Relaxed structures: TiSi

Films of TiSi with (100) faces were cut to different thicknesses. Each has the bulk's composition, and bare surfaces. The in-plane lattice was held at the bulk's, and all atoms relaxed.

The (100) surface of TiSi (Cmmm), 3.6 Å film, relaxed in PBE (Quantum ESPRESSO):
4
Lattice="3.8121 0 0 0 4.2141 0 0 0 14.8176" pbc="T T F"
Ti 0 1.893 6.408
Si 1.906 4 6.545
Si 1.906 1.893 8.272
Ti 0 4 8.409

The (100) surface of TiSi (Cmmm), 14.5 Å film, relaxed in PBE (Quantum ESPRESSO):
16
Lattice="3.8121 0 0 0 4.2141 0 0 0 25.7229" pbc="T T F"
Ti 0 1.893 6.473
Si 1.906 4 6.47
Si 1.906 1.893 8.234
Ti 0 4 8.348
Ti 0 1.893 10.112
Si 1.906 4 10.133
Si 1.906 1.893 11.938
Ti 0 4 11.951
Ti 0 1.893 13.772
Si 1.906 4 13.785
Si 1.906 1.893 15.59
Ti 0 4 15.611
Ti 0 1.893 17.374
Si 1.906 4 17.489
Ti 0 4 19.25
Si 1.906 1.893 19.253
